Relaxed structures: Y3Sc5N8

In Y3Sc5N8, one N atom in 16 (site 1 of 4) was replaced by C, P or As. All runs used one cell of 32 atoms, in which the atoms and the lattice relaxed.

Y3Sc5N8 (C2/m), relaxed in r2SCAN+D3(BJ)+SOC:
{"group": "C2/m", "cell": {"a": 21.485, "b": 3.278, "c": 5.691, "beta": 95.06}, "sites": [["N", "4i", 0.0621, 0.5, 0.6737], ["N", "4i", 0.0647, 0, 0.2025], ["N", "4i", 0.1894, 0, 0.5544], ["N", "4i", 0.191, 0.5, 0.0749], ["Sc", "2c", 0, 0, 0.5], ["Sc", "4i", 0.1259, 0.5, 0.3776], ["Sc", "4i", 0.2483, 0, 0.256], ["Y", "2b", 0, 0.5, 0], ["Y", "4i", 0.1278, 0, 0.8741]]}

C substituting for N (site 1 of 4) in Y3Sc5N8 (C2/m), 1 in 16, relaxed in r2SCAN:
32
Lattice="-0.0003 6.5929 -0.0037 -0.5029 -3.2997 5.7033 10.8226 -1.6487 0.0016" pbc="T T T"
Y 0.005 1.65 0.001
Y 10.814 3.294 0.004
C 4.102 1.646 0.42
N 4.096 4.944 0.425
Y 7.983 1.646 0.717
Y 8.001 4.946 0.711
N 1.28 -0.01 1.156
N 1.278 3.305 1.154
Sc 5.26 -0.023 1.481
Sc 5.264 3.32 1.475
N 9.313 -0.001 1.86
N 9.314 3.296 1.859
Sc 2.534 -1.65 2.152
Sc 2.526 1.645 2.15
N 6.498 -1.653 2.535
N 6.519 1.646 2.555
Sc 10.559 -1.659 2.847
Sc 10.565 1.653 2.843
N 3.823 -0.002 3.164
N 3.822 3.294 3.161
Sc 7.794 0.006 3.556
Sc 7.787 3.287 3.557
N 0.989 -1.65 3.834
N 0.996 1.649 3.836
Sc 5.076 1.646 4.242
Sc 5.077 -1.649 4.251
N 9.021 -1.652 4.547
N 9.022 1.644 4.546
Y 2.308 0.011 4.969
Y 2.306 3.28 4.969
N 6.253 -3.309 5.268
N 6.25 0.006 5.269

C substituting for N (site 1 of 4) in Y3Sc5N8 (C2/m), 1 in 16, relaxed in PBEsol:
32
Lattice="0 6.5431 -0.0037 -0.4994 -3.2747 5.6594 10.7395 -1.6358 0.0011" pbc="T T T"
Y 0.005 1.637 0.001
Y 10.731 3.27 0.003
C 4.073 1.635 0.417
N 4.067 4.907 0.42
Y 7.925 1.634 0.71
Y 7.943 4.908 0.704
N 1.273 -0.01 1.149
N 1.271 3.28 1.147
Sc 5.227 -0.023 1.466
Sc 5.231 3.294 1.46
N 9.243 0 1.847
N 9.243 3.271 1.845
Sc 2.519 -1.637 2.135
Sc 2.51 1.633 2.135
N 6.447 -1.64 2.516
N 6.467 1.633 2.534
Sc 10.478 -1.645 2.826
Sc 10.483 1.641 2.821
N 3.794 -0.001 3.14
N 3.794 3.269 3.136
Sc 7.728 0.006 3.528
Sc 7.723 3.263 3.529
N 0.982 -1.638 3.804
N 0.989 1.636 3.805
Sc 5.032 -1.637 4.216
Sc 5.029 1.633 4.211
N 8.951 -1.64 4.51
N 8.952 1.632 4.509
Y 2.287 0.011 4.931
Y 2.285 3.255 4.932
N 6.201 -3.283 5.228
N 6.198 0.006 5.229

C substituting for N (site 1 of 4) in Y3Sc5N8 (C2/m), 1 in 16, relaxed in r2SCAN+D3(BJ)+SOC:
32
Lattice="-0.0003 6.5676 -0.0036 -0.501 -3.2869 5.6816 10.7818 -1.6424 0.0014" pbc="T T T"
Y 0.005 1.644 0.002
Y 10.773 3.282 0.004
C 4.088 1.64 0.418
N 4.082 4.925 0.422
Y 7.954 1.64 0.713
Y 7.972 4.927 0.708
N 1.277 -0.01 1.153
N 1.274 3.293 1.151
Sc 5.244 -0.022 1.473
Sc 5.248 3.306 1.467
N 9.279 -0.001 1.854
N 9.279 3.283 1.852
Sc 2.527 -1.643 2.144
Sc 2.519 1.639 2.143
N 6.474 -1.647 2.526
N 6.493 1.639 2.544
Sc 10.52 -1.652 2.837
Sc 10.525 1.646 2.832
N 3.808 3.281 3.149
N 3.808 -0.002 3.152
Sc 7.762 0.006 3.542
Sc 7.756 3.275 3.543
N 0.985 -1.644 3.819
N 0.992 1.642 3.821
Sc 5.055 -1.643 4.235
Sc 5.053 1.639 4.227
N 8.986 -1.646 4.529
N 8.987 1.638 4.527
Y 2.298 0.011 4.951
Y 2.296 3.267 4.951
N 6.227 -3.296 5.249
N 6.224 0.006 5.25

P substituting for N (site 1 of 4) in Y3Sc5N8 (C2/m), 1 in 16, relaxed in r2SCAN:
32
Lattice="0.0002 6.6771 -0.0002 -0.5055 -3.3387 5.7701 10.8816 -1.669 0.0013" pbc="T T T"
Y 10.842 3.333 0.013
P 4.17 1.669 0.437
N 4.117 5.008 0.467
Y 7.997 1.667 0.724
Y 8.057 5.012 0.709
N 1.27 -0.009 1.17
N 1.27 3.347 1.168
Sc 5.312 -0.135 1.592
Sc 5.315 3.474 1.589
N 9.363 0.003 1.876
N 9.367 3.337 1.876
Sc 2.529 -1.669 2.169
Sc 2.407 1.666 2.207
N 6.569 -1.669 2.557
N 6.596 1.67 2.63
Sc 10.574 -1.685 2.873
Sc 10.581 1.684 2.866
N 3.857 -0.016 3.217
N 3.857 3.356 3.219
Sc 7.854 0.028 3.606
Sc 7.846 3.311 3.611
N 0.992 -1.669 3.876
N 0.967 1.668 3.863
Sc 5.176 -1.669 4.246
Sc 5.132 1.669 4.289
N 9.09 -1.67 4.604
N 9.101 1.671 4.597
Y 2.26 0.068 4.964
Y 2.258 3.27 4.963
N 6.347 -3.36 5.299
N 6.344 0.022 5.303
Y 10.367 -3.333 5.763

P substituting for N (site 1 of 4) in Y3Sc5N8 (C2/m), 1 in 16, relaxed in PBEsol:
32
Lattice="0.0004 6.6212 -0.0003 -0.5008 -3.3108 5.7187 10.7936 -1.6547 0.0027" pbc="T T T"
Y 10.757 3.306 0.015
P 4.132 1.655 0.435
N 4.087 4.966 0.452
Y 7.943 1.653 0.717
Y 8.001 4.97 0.702
N 1.26 -0.009 1.161
N 1.262 3.319 1.159
Sc 5.294 -0.128 1.566
Sc 5.299 3.439 1.561
N 9.285 0.003 1.864
N 9.289 3.308 1.864
Sc 2.522 -1.656 2.15
Sc 2.398 1.653 2.195
N 6.52 -1.655 2.539
N 6.533 1.657 2.599
Sc 10.495 -1.67 2.849
Sc 10.5 1.671 2.843
N 3.825 -0.014 3.186
N 3.824 3.327 3.189
Sc 7.79 0.025 3.574
Sc 7.782 3.286 3.579
N 0.981 -1.655 3.84
N 0.95 1.654 3.828
Sc 5.127 -1.655 4.203
Sc 5.075 1.655 4.256
N 9.008 -1.656 4.563
N 9.02 1.657 4.558
Y 2.237 0.068 4.923
Y 2.236 3.242 4.922
N 6.281 -3.331 5.264
N 6.275 0.022 5.271
Y 10.288 -3.306 5.715

P substituting for N (site 1 of 4) in Y3Sc5N8 (C2/m), 1 in 16, relaxed in r2SCAN+D3(BJ)+SOC:
32
Lattice="0.0001 6.6496 -0.0002 -0.5032 -3.325 5.7459 10.8391 -1.6622 0.002" pbc="T T T"
Y 10.8 3.319 0.014
P 4.153 1.662 0.435
N 4.104 4.987 0.459
Y 7.968 1.66 0.721
Y 8.028 4.991 0.705
N 1.266 -0.01 1.166
N 1.267 3.334 1.164
Sc 5.301 -0.131 1.58
Sc 5.304 3.456 1.577
N 9.327 0.003 1.87
N 9.329 3.323 1.87
Sc 2.524 -1.662 2.161
Sc 2.404 1.659 2.201
N 6.548 -1.662 2.549
N 6.567 1.663 2.616
Sc 10.535 -1.677 2.862
Sc 10.541 1.677 2.856
N 3.841 -0.015 3.202
N 3.841 3.341 3.204
Sc 7.822 0.026 3.591
Sc 7.814 3.299 3.596
N 0.958 1.661 3.846
N 0.987 -1.662 3.859
Sc 5.153 -1.662 4.227
Sc 5.104 1.662 4.275
N 9.051 -1.664 4.585
N 9.064 1.664 4.578
Y 2.249 0.068 4.945
Y 2.247 3.256 4.944
N 6.316 -3.346 5.281
N 6.312 0.022 5.287
Y 10.329 -3.32 5.741

As substituting for N (site 1 of 4) in Y3Sc5N8 (C2/m), 1 in 16, relaxed in r2SCAN:
32
Lattice="0.0004 6.6975 -0.0003 -0.506 -3.349 5.7882 10.9007 -1.6737 0.0023" pbc="T T T"
Y 10.855 3.342 0.014
As 4.187 1.674 0.448
N 4.123 5.024 0.48
Y 8.004 1.672 0.726
Y 8.073 5.028 0.707
N 1.265 -0.007 1.175
N 1.266 3.356 1.173
Sc 5.325 -0.159 1.618
Sc 5.328 3.506 1.617
N 9.379 0.004 1.88
N 9.385 3.346 1.882
Sc 2.532 -1.675 2.173
Sc 2.371 1.67 2.211
N 6.591 -1.675 2.567
N 6.62 1.678 2.651
Sc 10.581 -1.693 2.88
Sc 10.589 1.693 2.871
N 3.871 -0.025 3.236
N 3.87 3.377 3.237
Sc 7.873 0.034 3.619
Sc 7.861 3.316 3.625
N 0.992 -1.674 3.886
N 0.961 1.673 3.873
Sc 5.201 -1.672 4.248
Sc 5.15 1.673 4.302
N 9.112 -1.674 4.619
N 9.126 1.676 4.612
Y 2.252 0.078 4.961
Y 2.25 3.271 4.96
N 6.376 -3.375 5.309
N 6.373 0.028 5.312
Y 10.38 -3.343 5.776

As substituting for N (site 1 of 4) in Y3Sc5N8 (C2/m), 1 in 16, relaxed in PBEsol:
32
Lattice="0.0006 6.641 -0.0004 -0.5008 -3.3208 5.7352 10.8131 -1.6593 0.0047" pbc="T T T"
Y 10.771 3.315 0.018
As 4.148 1.659 0.446
N 4.095 4.982 0.461
Y 7.952 1.658 0.72
Y 8.019 4.986 0.701
N 1.255 -0.007 1.165
N 1.258 3.327 1.163
Sc 5.312 -0.151 1.592
Sc 5.317 3.471 1.587
N 9.301 0.005 1.869
N 9.308 3.317 1.871
Sc 2.528 -1.662 2.154
Sc 2.362 1.657 2.201
N 6.543 -1.66 2.549
N 6.556 1.663 2.618
Sc 10.509 1.68 2.849
Sc 10.504 -1.679 2.857
N 3.839 -0.024 3.203
N 3.835 3.347 3.203
Sc 7.811 0.03 3.587
Sc 7.799 3.292 3.593
N 0.981 -1.66 3.849
N 0.943 1.658 3.837
Sc 5.154 -1.658 4.203
Sc 5.092 1.66 4.271
N 9.029 -1.66 4.578
N 9.044 1.662 4.572
Y 2.228 0.078 4.92
Y 2.227 3.241 4.919
N 6.309 -3.346 5.275
N 6.302 0.027 5.281
Y 10.303 -3.315 5.729

As substituting for N (site 1 of 4) in Y3Sc5N8 (C2/m), 1 in 16, relaxed in r2SCAN+D3(BJ)+SOC:
32
Lattice="0.0003 6.6692 -0.0003 -0.5035 -3.3349 5.7632 10.8575 -1.6668 0.0031" pbc="T T T"
Y 10.812 3.328 0.016
As 4.169 1.667 0.444
N 4.111 5.002 0.47
Y 7.975 1.664 0.723
Y 8.044 5.007 0.704
N 1.262 -0.008 1.17
N 1.264 3.343 1.168
Sc 5.314 -0.154 1.606
Sc 5.318 3.488 1.603
N 9.342 0.004 1.874
N 9.347 3.332 1.876
Sc 2.528 -1.668 2.165
Sc 2.37 1.663 2.206
N 6.571 -1.667 2.558
N 6.59 1.669 2.636
Sc 10.542 -1.686 2.869
Sc 10.549 1.685 2.861
N 3.854 -0.024 3.219
N 3.853 3.361 3.221
Sc 7.841 0.032 3.604
Sc 7.83 3.304 3.61
N 0.987 -1.667 3.869
N 0.952 1.666 3.855
Sc 5.178 -1.666 4.228
Sc 5.121 1.667 4.289
N 9.072 -1.668 4.6
N 9.087 1.669 4.593
Y 2.241 0.078 4.942
Y 2.239 3.256 4.941
N 6.344 -3.361 5.291
N 6.34 0.027 5.296
Y 10.341 -3.329 5.754
